Computed properties of In2Ga2As3Sb (Cm)

The starting structure is that of GaAs (F-43m), with 1/4 of the As replaced by Sb and 1/2 of the Ga replaced by In in one ordered arrangement.

We optimised the atoms and lattice with plane-wave PBEsol in GPAW, keeping the symmetry. For comparison we relaxed it with the machine-learned potential PET-OMAD-S.

Computing times, on virtual CPUs of a shared server
Method | k-points | One run
PBEsol (GPAW) | 6×6×4 | 4.7 min on 2 CPUs
PET-OMAD-S | n/a | under 1 s on 1 CPU
One run is the wall time to compute the 8-atom cell from scratch, at fixed geometry with those k-points, plus any analysis of its bands, orbitals and charges, which differs between methods.

The crystal is monoclinic (Cm). Its primitive cell in extended XYZ format, in Å:
8
Lattice="6.9992 -2.113 -0.0033 6.9992 2.113 -0.0033 -1.276 0 7.2531" pbc="T T T"
Ga 6.347 0 3.744
Ga 2.492 0 5.407
As 3.911 0 3.342
As 10.059 0 6.653
As 0.06 0 4.89
In 12.647 0 7.079
In 10.334 0 1.863
Sb 7.583 0 1.447

Property | PBEsol | PET-OMAD-S
Formation energy (eV/atom) | −0.186 | −0.185
Volume per atom (Å³) | 26.81 | 26.76
Bulk modulus (GPa) | 58 | 53
Highest TO phonon at Γ (cm⁻¹) | 256 | 245

It has no band gap in PBEsol.

At 0 K, PBEsol finds no imaginary vibration at the zone centre.